Relaxed structures: GeS2

In GeS2, every Ge atom was replaced by Si or Sn. Each began in the structure of GeS2, and the atoms and the lattice relaxed within its symmetry.

GeS2 (P42/nmc), relaxed in r2SCAN+rVV10 (VASP):
{"group": "P4_2/nmc", "origin": 2, "cell": {"a": 3.483, "c": 10.999}, "sites": [["Ge", "2a", 0.25, 0.75, 0.25], ["S", "4d", 0.25, 0.25, 0.3782]]}

SiS2 (P42/nmc), relaxed in rev-vdW-DF2 (Quantum ESPRESSO):
{"group": "P4_2/nmc", "origin": 2, "cell": {"a": 3.377, "c": 11.006}, "sites": [["S", "4d", 0.25, 0.25, 0.3737], ["Si", "2a", 0.25, 0.75, 0.25]]}

SnS2 (P42/nmc), relaxed in rev-vdW-DF2 (Quantum ESPRESSO) (doubtful: two programs disagree under rev-vdW-DF2):
{"group": "P4_2/nmc", "origin": 2, "cell": {"a": 3.796, "c": 10.8}, "sites": [["S", "4d", 0.25, 0.25, 0.3929], ["Sn", "2a", 0.25, 0.75, 0.25]]}

SnS2 (P42/nmc), relaxed in r2SCAN+rVV10 (VASP):
{"group": "P4_2/nmc", "origin": 2, "cell": {"a": 3.759, "c": 10.963}, "sites": [["S", "4d", 0.25, 0.25, 0.3886], ["Sn", "2a", 0.25, 0.75, 0.25]]}

SiS2 (P42/nmc), held on the lattice of GeS2, relaxed in rev-vdW-DF2 (Quantum ESPRESSO):
{"group": "P4_2/nmc", "origin": 2, "cell": {"a": 3.503, "c": 10.89}, "sites": [["S", "4d", 0.25, 0.25, 0.3721], ["Si", "2a", 0.25, 0.75, 0.25]]}

SiS2 (P42/nmc), held on the lattice of GeS2, relaxed in r2SCAN+rVV10 (VASP):
{"group": "P4_2/nmc", "origin": 2, "cell": {"a": 3.483, "c": 11.002}, "sites": [["S", "4d", 0.25, 0.25, 0.3688], ["Si", "2a", 0.25, 0.75, 0.25]]}
